Crystal record: RbMn3F10 (Pmma)

The starting structure is that of RbIn3F10 (Pmma), with In replaced by Mn.

VASP relaxed the atoms and the lattice in PBE+U, with PBE PAW potentials (F, Mn_pv, Rb_sv), a 520 eV cutoff, Gaussian smearing of 0.05 eV, U = 3.9 eV on Mn d and 3×3×3 k-points along the computed cell's own vectors. r2SCAN was run once at that geometry, with no U, from the same starting spins. The spins are collinear and spin–orbit coupling is left out, so no moment has an orbital part. An atom's moment is the part within a sphere round it, so the atoms' moments needn't add up to the cell's. In a test, such moments on V to Ni lay typically 0.2 to 0.4 μB from measured ordered moments. In a test, a search of spin orders like the one below ended with antiparallel spins for three in four known antiferromagnets, and with parallel ones for seven in eight ferromagnets.

Computing times, on virtual CPUs of a shared Intel Xeon server
Method | k-points | Work | Runs | Total CPU time
PBE+U (VASP) | 3×3×3 | 1 cell of 28 atoms, relaxed | 5 | 3.1 h
r2SCAN (VASP) | 3×3×3 | 1 cell of 28 atoms, fixed geometry | 1 | 77 min
A total includes any relaxation, mostly from another method's geometry, and further runs for band edges, spin states, other properties or references, whose cells and meshes can differ.

In a metal, r2SCAN tends to overstate moments. The PBE+U formation energy is against the pure elements, each relaxed by the same method but with no U on Mn. It includes the fitted corrections of Wang et al. (2021) that the Materials Project uses: −0.462 eV for each F and −1.668 eV for each Mn. In a test on known compounds, such values lay typically 0.05 eV per atom from measured enthalpies, and over 0.18 in one case of ten. It doesn't show whether the crystal is stable against other compounds.

Net spin moment of the 28-atom cell: PBE+U gives 24.00 μB, r2SCAN gives 24.00 μB
Formation energy: PBE+U gives −2.794 eV/atom
Volume: PBE+U gives 14.08 Å³ per atom

In PBE+U the state given has parallel spins, and no gap or one of under 0.1 eV. Its spins started with sizes of 5 μB on Mn. The crystal was first relaxed from a start with parallel spins, and two other patterns of signs were then tried at that geometry. The first state is the one given. The nearest other had antiparallel spins that don't cancel, with a net moment of 17.18 μB for this cell, and lay 81 meV per atom of Mn above it. An order that wasn't tried may lie lower. The relaxation kept the symmetry of the atoms and their starting spins. Any distortions of under 0.02 Å were then averaged out.

The crystal is orthorhombic, Pmma (No. 51), with a = 7.736 Å, b = 7.287 Å, c = 6.995 Å. These and the sites are of the conventional cell, and the computed one has 28 atoms.

Element | Site | Position | Spin moment in PBE+U (μB) | Spin moment in r2SCAN (μB)
F | 8l | 0.0283, 0.1857, 0.1803 | 0.00 | 0.03
F | 2c | 0, 0, 1/2 | −0.03 | 0.01
F | 2e | 3/4, 0, 0.0487 | −0.03 | 0.01
F | 4j | 0.0111, 1/2, 0.3276 | 0.02 | 0.05
F | 4k | 1/4, 0.2697, 0.5283 | −0.03 | 0.00
Mn | 4h | 0, 0.2682, 1/2 | 4.13 | 4.04
Mn | 2a | 0, 0, 0 | 3.51 | 3.34
Rb | 2f | 3/4, 1/2, 0.0060 | 0.00 | 0.00